Orthorhombic Ba4Pt2LiAuAs4 from first principles

This crystal was built from Ba2PtAuAs2 (P-6m2; itself made from SrPtAs by substitution) by replacing 50% of the Au by Li in an ordered pattern.

Method
PBEsol: plane-wave DFT (VASP), gave the structure
PET-MAD-S 1.6: machine-learned potential, relaxed for itself

Computing times, on virtual CPUs of a shared server
Method | k-points | One run
PBEsol (VASP) | 7×7×7 | 3.3 min on 8 CPUs
PET-MAD-S 1.6 | n/a | under 1 s on 1 CPU
One run is the wall time to compute the 12-atom cell from scratch, at fixed geometry with those k-points, plus any analysis of its bands, orbitals and charges, which differs between methods.

The density of states is a broadened average over interpolated bands, and can be 20% or more from the value at the Fermi level itself. The orbitals' densities at the program's own Fermi level add up to more than the PBEsol density of states. Two such values in three are over 10% too low, and some by half.

Structure
data_Ba4Pt2LiAuAs4
_symmetry_space_group_name_H-M 'Imm2'
_symmetry_Int_Tables_number 44
_cell_length_a 4.379
_cell_length_b 18.54
_cell_length_c 7.587
_cell_angle_alpha 90
_cell_angle_beta 90
_cell_angle_gamma 90
loop_
_atom_site_label
_atom_site_fract_x
_atom_site_fract_y
_atom_site_fract_z
As1 0.5 0 0.4921
As2 0 0 0.0063
As3 0 0.2526 0.6667
Ba1 0 0.1289 0.3375
Ba2 0 0.3731 0.3308
Pt1 0 0.25 0.0004
Li1 0.5 0 0.1616
Au1 0 0 0.6693

Stability
At 0 K, PET-MAD-S 1.6 finds no imaginary vibration in a supercell of 24 atoms.

Properties
Property | Method and value
Formation energy (eV/atom) | PBEsol gives −0.967, PET-MAD-S 1.6 gives −1.131
Volume per atom (Å³) | PBEsol gives 25.67, PET-MAD-S 1.6 gives 26.46
Bulk modulus (GPa) | PET-MAD-S 1.6 gives 56
Density of states within 0.4 eV of E_F (states/eV per atom) | PBEsol gives 0.37

It has no band gap in PBEsol, and the states at the Fermi level are mainly Pt d and As p.